Relaxed structures: Ca2AgGaN

Films of Ca2AgGaN with (010) faces were cut to different thicknesses. Each has the bulk's composition, and bare surfaces. Indices refer to the conventional cell of the ordered crystal (P21/m). The in-plane lattice was held at the bulk's, and all atoms relaxed.

Ca2AgGaN (P21/m), relaxed in PBEsol:
{"group": "P2_1/m", "cell": {"a": 7.232, "b": 3.586, "c": 8.139, "beta": 115.2}, "sites": [["Ag", "2e", 0.4193, 0.75, 0.5911], ["Ca", "2e", 0.1834, 0.75, 0.1597], ["Ca", "2e", 0.2656, 0.25, 0.8254], ["Ga", "2e", 0.0877, 0.25, 0.428], ["N", "2e", 0.0466, 0.75, 0.8367]]}

The (010) surface of Ca2AgGaN (P21/m), 5.4 Å film, relaxed in r2SCAN:
15
Lattice="8.1297 -0.0403 0 -3.1078 6.6952 0 0 0 16.5866" pbc="T T F"
Ga 3.091 0.365 6.235
Ca 4.407 5.473 6.53
Ca 5.778 1.76 6.578
N -1.68 6.342 6.663
Ag 1.602 3.936 6.781
N 6.624 0.326 8.293
Ca 0.839 1.226 8.293
Ag 3.679 2.864 8.293
Ca -0.883 4.898 8.293
Ga 1.724 6.207 8.293
Ag 1.602 3.936 9.806
N -1.68 6.342 9.924
Ca 5.778 1.76 10.009
Ca 4.407 5.473 10.056
Ga 3.091 0.365 10.352

The (010) surface of Ca2AgGaN (P21/m), 5.4 Å film, relaxed in PBEsol:
15
Lattice="8.1386 0 0 -3.0787 6.5435 0 0 0 16.5866" pbc="T T F"
Ga 3.065 0.456 6.28
Ca 5.806 1.741 6.574
Ca 4.453 5.346 6.568
N -1.669 6.21 6.683
Ag 1.681 3.883 6.807
N 6.641 0.356 8.293
Ca 0.799 1.222 8.293
Ag 3.66 2.653 8.293
Ca -0.838 4.793 8.293
Ga 1.738 6.114 8.293
Ag 1.681 3.883 9.78
N -1.669 6.21 9.904
Ca 5.806 1.741 10.012
Ca 4.453 5.346 10.018
Ga 3.065 0.456 10.307

The (010) surface of Ca2AgGaN (P21/m), 7.2 Å film, relaxed in r2SCAN:
20
Lattice="8.1297 -0.0403 0 -3.1078 6.6952 0 0 0 18.3799" pbc="T T F"
Ga 2.925 0.564 6.282
Ca 4.367 5.425 6.511
Ca 5.731 1.745 6.568
N -1.755 6.382 6.737
Ag 1.568 3.777 6.9
N 6.604 0.265 8.139
Ga 1.748 6.111 8.246
Ca 0.698 1.214 8.317
Ca -0.906 4.925 8.285
Ag 3.66 2.805 8.375
Ag 1.362 3.85 10.005
Ga 3.274 0.544 10.134
Ca 5.928 1.73 10.095
Ca 4.324 5.441 10.063
N -1.583 6.39 10.241
Ag 3.454 2.878 11.48
N 6.777 0.273 11.643
Ca -0.709 4.91 11.812
Ca 0.655 1.23 11.869
Ga 2.097 6.091 12.098

The (010) surface of Ca2AgGaN (P21/m), 7.2 Å film, relaxed in PBEsol:
20
Lattice="8.1386 0 0 -3.0787 6.5435 0 0 0 18.3799" pbc="T T F"
Ga 2.894 0.739 6.4
Ca 4.424 5.364 6.523
Ca 5.764 1.778 6.598
N -1.741 6.309 6.776
Ag 1.653 3.689 6.892
N 6.618 0.311 8.147
Ga 1.785 5.997 8.22
Ca -0.856 4.836 8.256
Ca 0.666 1.232 8.383
Ag 3.653 2.699 8.408
Ag 1.406 3.845 9.972
Ca 4.394 5.311 9.997
Ca 5.916 1.707 10.124
Ga 3.275 0.546 10.16
N -1.558 6.232 10.233
Ag 3.407 2.855 11.488
N 6.801 0.234 11.603
Ca -0.705 4.766 11.782
Ca 0.635 1.18 11.857
Ga 2.166 5.805 11.98
